Relaxed structures: RuNi2Si6

In RuNi2Si6, every Ru atom was replaced by Co, Ir or Pt. Each began in the structure of RuNi2Si6, and the atoms and the lattice relaxed within its symmetry.

RuNi2Si6 (P-3m1), unstable to distortion according to a learned potential, relaxed in SCAN (VASP):
{"group": "P-3m1", "cell": {"a": 3.84, "c": 9.515}, "sites": [["Ni", "2d", "1/3", "2/3", 0.3418], ["Ru", "1a", 0, 0, 0], ["Si", "2c", 0, 0, 0.2548], ["Si", "2d", "1/3", "2/3", 0.0941], ["Si", "2d", "1/3", "2/3", 0.5847]]}

CoNi2Si6 (P-3m1), relaxed in PBE (VASP):
{"group": "P-3m1", "cell": {"a": 3.82, "c": 9.333}, "sites": [["Co", "1a", 0, 0, 0], ["Ni", "2d", "1/3", "2/3", 0.334], ["Si", "2c", 0, 0, 0.2449], ["Si", "2d", "1/3", "2/3", 0.0782], ["Si", "2d", "1/3", "2/3", 0.5851]]}

CoNi2Si6 (P-3m1), relaxed in SCAN (VASP):
{"group": "P-3m1", "cell": {"a": 3.774, "c": 9.219}, "sites": [["Co", "1a", 0, 0, 0], ["Ni", "2d", "1/3", "2/3", 0.3349], ["Si", "2c", 0, 0, 0.245], ["Si", "2d", "1/3", "2/3", 0.0784], ["Si", "2d", "1/3", "2/3", 0.5852]]}

IrNi2Si6 (P-3m1), relaxed in PBE (VASP):
{"group": "P-3m1", "cell": {"a": 3.924, "c": 9.578}, "sites": [["Ir", "1a", 0, 0, 0], ["Ni", "2d", "1/3", "2/3", 0.3393], ["Si", "2c", 0, 0, 0.258], ["Si", "2d", "1/3", "2/3", 0.0935], ["Si", "2d", "1/3", "2/3", 0.5842]]}

IrNi2Si6 (P-3m1), relaxed in SCAN (VASP):
{"group": "P-3m1", "cell": {"a": 3.881, "c": 9.434}, "sites": [["Ir", "1a", 0, 0, 0], ["Ni", "2d", "1/3", "2/3", 0.3398], ["Si", "2c", 0, 0, 0.2585], ["Si", "2d", "1/3", "2/3", 0.0924], ["Si", "2d", "1/3", "2/3", 0.5849]]}

PtNi2Si6 (P-3m1), relaxed in SCAN (VASP):
{"group": "P-3m1", "cell": {"a": 3.923, "c": 9.416}, "sites": [["Ni", "2d", "1/3", "2/3", 0.3382], ["Pt", "1a", 0, 0, 0], ["Si", "2c", 0, 0, 0.2655], ["Si", "2d", "1/3", "2/3", 0.0943], ["Si", "2d", "1/3", "2/3", 0.585]]}
